Crystal record: Zr4Au (I4/mmm)

Zr4Au was modelled from Zr4Ag (I4/mmm) by replacing Ag by Au.

The DFT code relaxed the cell in r2SCAN, with the DFT code's soft PAW datasets, plane waves to 500 eV, Gaussian smearing of 0.1 eV. A copy was also relaxed with the hybrid HSE06.

Computing times, on virtual CPUs of a shared AMD EPYC server
Method | k-points | One run
r2SCAN | 11×11×11 | 59 s on 1 CPU
r2SCAN+SOC | 11×11×11 | 82 s on 2 CPUs
HSE06 | 9×9×9 | 46 s on 8 CPUs
One run is the wall time to compute the 5-atom cell from scratch, at fixed geometry with those k-points, plus any analysis of its bands, orbitals and charges, which differs between methods.

The plasma energy is the unscreened one, from the bands' slopes on the Fermi surface, which was sampled on a fine grid of its own, and not on the k-mesh. It is not the plasmon's energy, which is shifted by transitions between bands. Among metals that have been measured, Drude fits to optical data mostly come within 10% of such values for simple and noble metals. They are up to about 40% lower for transition metals and their compounds, and lower still for strongly correlated ones. The mean over directions is a root mean square. Spin-orbit coupling can matter with Au: in tests on metals with 5d elements, it lowered the plasma energy by 5% typically and 17% at most. The resistivity is only the part that phonons cause in a perfect, ordered crystal, by the Boltzmann equation with harmonic phonons and no thermal expansion. In tests, half of 74 compounds measured 1.1 to 2 times r2SCAN's value, or 1.2 to 2.1 times PBEsol's, in part from their defects. A quarter measured more, carbides often several times as much, and a few about a third less than was computed. Spin-orbit coupling is left out, and can matter with Au: in tests with Ta, W, Re, Ir and Pt, leaving it out put the resistivity 4 to 36% low. With a mean free path under about 3 nm a real metal's resistivity begins to saturate. That is left out, and may be why PBEsol puts titanium's and vanadium's about 25% high. Vanadium's is 60% high in r2SCAN, which makes its coupling too strong. The mean over directions is the inverse of the mean conductivity, and is near a polycrystal's value. HSE06 tends to make a metal's bands too wide and its moments too large, so a GGA is often nearer to measurement.

Formation energy (eV/atom): r2SCAN gives −0.252, HSE06 gives −0.218
Volume per atom (Å³): r2SCAN gives 21.87, HSE06 gives 21.93
Resistivity from phonons at 300 K (mean over directions), in μΩ cm: r2SCAN gives 71.1
Drude plasma energy (mean over directions), in eV: r2SCAN gives 3.28

It has no band gap in r2SCAN, and the states at the Fermi level are mainly Zr d. It has none in HSE06 either.

At 0 K, r2SCAN finds no imaginary vibration in a supercell of 320 atoms.

The crystal is tetragonal (I4/mmm). Its primitive cell in POSCAR format:
Zr4Au
1.0
0 -3.2276 0
-3.2276 0 0
1.6138 -1.6138 -10.4977
Zr Au
4 1
Direct
0.1967 0.8033 0.6065
0.8033 0.1967 0.3935
0.4085 0.5915 0.1829
0.5915 0.4085 0.8171
0 0 0